Relaxed structures: Ba

In pure Ba, every Ba atom was replaced by Ca, Sr or Ir. Each began in the structure of Ba, and the atoms and the lattice relaxed within its symmetry.

Ba (Fm-3m), relaxed in PBE (VASP):
{"group": "Fm-3m", "cell": {"a": 6.36}, "sites": [["Ba", "4a", 0, 0, 0]]}

Ba (Fm-3m), relaxed in revTPSS (VASP):
{"group": "Fm-3m", "cell": {"a": 6.292}, "sites": [["Ba", "4a", 0, 0, 0]]}

Sr (Fm-3m), relaxed in PBE (VASP):
{"group": "Fm-3m", "cell": {"a": 6.03}, "sites": [["Sr", "4a", 0, 0, 0]]}
